Relaxed structures: CoAl11

In CoAl11, one Co atom in 4 was replaced by Ni, Ga or Pt. All runs used one cell of 48 atoms, in which the atoms and the lattice relaxed.

CoAl11 (P-3m1), spin-polarized, relaxed in PBEsol:
{"group": "P-3m1", "cell": {"a": 2.821, "c": 26.983}, "sites": [["Al", "1b", 0, 0, 0.5], ["Al", "2c", 0, 0, 0.1522], ["Al", "2c", 0, 0, 0.3262], ["Al", "2d", "1/3", "2/3", 0.0664], ["Al", "2d", "1/3", "2/3", 0.413], ["Al", "2d", "1/3", "2/3", 0.7611], ["Co", "1a", 0, 0, 0]]}

CoAl11 (P-3m1), spin-polarized, relaxed in r2SCAN (doubtful):
{"group": "P-3m1", "cell": {"a": 2.8, "c": 27.049}, "sites": [["Al", "1b", 0, 0, 0.5], ["Al", "2c", 0, 0, 0.1538], ["Al", "2c", 0, 0, 0.3271], ["Al", "2d", "1/3", "2/3", 0.0679], ["Al", "2d", "1/3", "2/3", 0.4135], ["Al", "2d", "1/3", "2/3", 0.7597], ["Co", "1a", 0, 0, 0]]}

Ni substituting for Co in CoAl11 (P-3m1), 1 in 4, spin-polarized, relaxed in PBEsol:
{"group": "P-3m1", "cell": {"a": 5.649, "c": 26.939}, "sites": [["Al", "1b", 0, 0, 0.5], ["Al", "2c", 0, 0, 0.1517], ["Al", "2c", 0, 0, 0.3263], ["Al", "2d", "1/3", "2/3", 0.2391], ["Al", "2d", "1/3", "2/3", 0.587], ["Al", "2d", "1/3", "2/3", 0.9338], ["Al", "3f", 0, 0.5, 0.5], ["Al", "6i", 0, 0.5, 0.6738], ["Al", "6i", 0.0002, 0.5001, 0.8477], ["Al", "6i", 0.1667, 0.3334, 0.7611], ["Al", "6i", 0.1668, 0.3336, 0.413], ["Al", "6i", 0.1675, 0.335, 0.0665], ["Co", "3e", 0, 0.5, 0], ["Ni", "1a", 0, 0, 0]]}

Ni substituting for Co in CoAl11 (P-3m1), 1 in 4, spin-polarized, relaxed in r2SCAN (doubtful):
{"group": "P-3m1", "cell": {"a": 5.611, "c": 27.014}, "sites": [["Al", "1b", 0, 0, 0.5], ["Al", "2c", 0, 0, 0.1532], ["Al", "2c", 0, 0, 0.3271], ["Al", "2d", "1/3", "2/3", 0.2403], ["Al", "2d", "1/3", "2/3", 0.5866], ["Al", "2d", "1/3", "2/3", 0.9323], ["Al", "3f", 0, 0.5, 0.5], ["Al", "6i", 0.0001, 0.5001, 0.8462], ["Al", "6i", 0.0001, 0.5001, 0.673], ["Al", "6i", 0.1666, 0.3333, 0.4134], ["Al", "6i", 0.1666, 0.3333, 0.7599], ["Al", "6i", 0.1669, 0.3339, 0.068], ["Co", "3e", 0, 0.5, 0], ["Ni", "1a", 0, 0, 0]]}

Ni substituting for Co in CoAl11 (P-3m1), 1 in 4, spin-polarized, relaxed in HSE06 (doubtful):
{"group": "P-3m1", "cell": {"a": 5.687, "c": 26.926}, "sites": [["Al", "1b", 0, 0, 0.5], ["Al", "2c", 0, 0, 0.1519], ["Al", "2c", 0, 0, 0.3268], ["Al", "2d", "1/3", "2/3", 0.2394], ["Al", "2d", "1/3", "2/3", 0.5866], ["Al", "2d", "1/3", "2/3", 0.9337], ["Al", "3f", 0, 0.5, 0.5], ["Al", "6i", 0.0002, 0.5001, 0.6734], ["Al", "6i", 0.0002, 0.5001, 0.1526], ["Al", "6i", 0.1667, 0.3334, 0.7609], ["Al", "6i", 0.1668, 0.3335, 0.0661], ["Al", "6i", 0.167, 0.334, 0.4134], ["Co", "3e", 0, 0.5, 0], ["Ni", "1a", 0, 0, 0]]}

Ga substituting for Co in CoAl11 (P-3m1), 1 in 4, spin-polarized, relaxed in PBEsol:
{"group": "P-3m1", "cell": {"a": 5.627, "c": 27.331}, "sites": [["Al", "1b", 0, 0, 0.5], ["Al", "2c", 0, 0, 0.1544], ["Al", "2c", 0, 0, 0.3278], ["Al", "2d", "1/3", "2/3", 0.2411], ["Al", "2d", "1/3", "2/3", 0.5864], ["Al", "2d", "1/3", "2/3", 0.9331], ["Al", "3f", 0, 0.5, 0.5], ["Al", "6i", 0.0001, 0.5, 0.6723], ["Al", "6i", 0.0021, 0.5011, 0.8444], ["Al", "6i", 0.166, 0.3319, 0.7586], ["Al", "6i", 0.1664, 0.3328, 0.4136], ["Al", "6i", 0.1723, 0.3446, 0.0712], ["Co", "3e", 0, 0.5, 0], ["Ga", "1a", 0, 0, 0]]}

Ga substituting for Co in CoAl11 (P-3m1), 1 in 4, spin-polarized, relaxed in r2SCAN (doubtful):
{"group": "P-3m1", "cell": {"a": 5.611, "c": 27.173}, "sites": [["Al", "1b", 0, 0, 0.5], ["Al", "2c", 0, 0, 0.1554], ["Al", "2c", 0, 0, 0.3283], ["Al", "2d", "1/3", "2/3", 0.2419], ["Al", "2d", "1/3", "2/3", 0.5861], ["Al", "2d", "1/3", "2/3", 0.932], ["Al", "3f", 0, 0.5, 0.5], ["Al", "6i", 0.0001, 0.5, 0.6718], ["Al", "6i", 0.0018, 0.5009, 0.8434], ["Al", "6i", 0.1659, 0.3317, 0.7578], ["Al", "6i", 0.1664, 0.3328, 0.4139], ["Al", "6i", 0.1717, 0.3433, 0.072], ["Co", "3e", 0, 0.5, 0], ["Ga", "1a", 0, 0, 0]]}

Ga substituting for Co in CoAl11 (P-3m1), 1 in 4, spin-polarized, relaxed in HSE06 (doubtful):
{"group": "P-3m1", "cell": {"a": 5.682, "c": 27.254}, "sites": [["Al", "1b", 0, 0, 0.5], ["Al", "2c", 0, 0, 0.1556], ["Al", "2c", 0, 0, 0.3288], ["Al", "2d", "1/3", "2/3", 0.2427], ["Al", "2d", "1/3", "2/3", 0.5858], ["Al", "2d", "1/3", "2/3", 0.9319], ["Al", "3f", 0, 0.5, 0.5], ["Al", "6i", 0.0002, 0.5001, 0.6715], ["Al", "6i", 0.002, 0.501, 0.8426], ["Al", "6i", 0.1654, 0.3309, 0.7573], ["Al", "6i", 0.1662, 0.3324, 0.4143], ["Al", "6i", 0.1716, 0.3431, 0.0724], ["Co", "3e", 0, 0.5, 0], ["Ga", "1a", 0, 0, 0]]}

Pt substituting for Co in CoAl11 (P-3m1), 1 in 4, spin-polarized, relaxed in PBEsol:
{"group": "P-3m1", "cell": {"a": 5.658, "c": 27.056}, "sites": [["Al", "1b", 0, 0, 0.5], ["Al", "2c", 0, 0, 0.1531], ["Al", "2c", 0, 0, 0.3271], ["Al", "2d", "1/3", "2/3", 0.2401], ["Al", "2d", "1/3", "2/3", 0.5867], ["Al", "2d", "1/3", "2/3", 0.9329], ["Al", "3f", 0, 0.5, 0.5], ["Al", "6i", 0.0001, 0.5, 0.327], ["Al", "6i", 0.0015, 0.5007, 0.8458], ["Al", "6i", 0.1664, 0.3329, 0.7598], ["Al", "6i", 0.1668, 0.3337, 0.4134], ["Al", "6i", 0.1718, 0.3435, 0.0692], ["Co", "3e", 0, 0.5, 0], ["Pt", "1a", 0, 0, 0]]}

Pt substituting for Co in CoAl11 (P-3m1), 1 in 4, spin-polarized, relaxed in r2SCAN (doubtful):
{"group": "P-3m1", "cell": {"a": 5.628, "c": 27.082}, "sites": [["Al", "1b", 0, 0, 0.5], ["Al", "2c", 0, 0, 0.1544], ["Al", "2c", 0, 0, 0.3278], ["Al", "2d", "1/3", "2/3", 0.2414], ["Al", "2d", "1/3", "2/3", 0.5863], ["Al", "2d", "1/3", "2/3", 0.9314], ["Al", "3f", 0, 0.5, 0.5], ["Al", "6i", 0, 0.5, 0.6722], ["Al", "6i", 0.0011, 0.5005, 0.8445], ["Al", "6i", 0.1665, 0.3331, 0.7587], ["Al", "6i", 0.1668, 0.3335, 0.4138], ["Al", "6i", 0.1708, 0.3416, 0.0703], ["Co", "3e", 0, 0.5, 0], ["Pt", "1a", 0, 0, 0]]}

Pt substituting for Co in CoAl11 (P-3m1), 1 in 4, spin-polarized, relaxed in HSE06 (doubtful):
{"group": "P-3m1", "cell": {"a": 5.69, "c": 27.169}, "sites": [["Al", "1b", 0, 0, 0.5], ["Al", "2c", 0, 0, 0.1541], ["Al", "2c", 0, 0, 0.328], ["Al", "2d", "1/3", "2/3", 0.2414], ["Al", "2d", "1/3", "2/3", 0.5861], ["Al", "2d", "1/3", "2/3", 0.9311], ["Al", "3f", 0, 0.5, 0.5], ["Al", "6i", 0.0001, 0.5001, 0.6722], ["Al", "6i", 0.0009, 0.5004, 0.8444], ["Al", "6i", 0.1664, 0.3329, 0.7589], ["Al", "6i", 0.1669, 0.3339, 0.414], ["Al", "6i", 0.1705, 0.341, 0.0699], ["Co", "3e", 0, 0.5, 0], ["Pt", "1a", 0, 0, 0]]}
